Crystal record: Sc2Ti2O7 (Fd-3m)

This crystal was modelled from La2Zr2O7 (Fd-3m) by replacing Zr by Ti, then replacing La by Sc.

VASP relaxed the cell in PBE, with PBE PAW potentials (O, Sc_sv, Ti_sv), a 520 eV cutoff, Gaussian smearing of 0.02 eV. That geometry also served for the hybrid B3LYP (Quantum ESPRESSO) and rSCAN (Quantum ESPRESSO). A copy was also relaxed with the machine-learned potential MACE-MPA-0.

Computing times, on virtual CPUs of a shared server
Method | k-points | One run
PBE (VASP) | 3×3×3 | not given
rSCAN (Quantum ESPRESSO) | 3×3×3 | 23 min on 4 CPUs
B3LYP (Quantum ESPRESSO) | 2×2×2 | 11 min on 16 CPUs
MACE-MPA-0 | n/a | under 1 s on 1 CPU
One run is the wall time to compute the 22-atom cell from scratch, at fixed geometry with those k-points, plus any analysis of its bands, orbitals and charges, which differs between methods.

A machine-learned potential finds that this structure, once disturbed, distorts and gains at least 37 meV per atom.

The crystal is cubic, Fd-3m (No. 227, origin choice 1), with a = 9.878 Å. Its sites are O 8a (0, 0, 0), 48f (0, 0, 0.288); Ti 16d (0.125, 0.125, 0.625); Sc 16c (0.125, 0.125, 0.125). Sc has 8 O at 2.14 to 2.37 Å; Ti has 6 O at 1.95 Å.

Property | Method and value
Band gap (eV) | PBE gives 2.32, B3LYP gives 4.25, rSCAN gives 2.82
Formation energy (eV/atom) | PBE gives −3.192, MACE-MPA-0 gives −3.342
Volume per atom (Å³) | PBE gives 10.95, MACE-MPA-0 gives 10.90
Bulk modulus (GPa) | PBE gives 191, MACE-MPA-0 gives 192
Harmonic-mean electron mass (m_e) | PBE gives 1.188, rSCAN gives 1.164
Long-wavelength refractive index | PBE gives 2.57
Shear modulus (GPa) | PBE gives 94, MACE-MPA-0 gives 97
Debye temperature from elasticity (K) | PBE gives 717, MACE-MPA-0 gives 726
Highest TO phonon at Γ (cm⁻¹) | PBE gives 795, MACE-MPA-0 gives 795

In PBE the gap is nearly direct; the valence edge is mainly O p; the conduction edge is mainly Ti d.

At 0 K, PBE finds it unstable, with imaginary vibration at the zone centre (down to 145i cm⁻¹).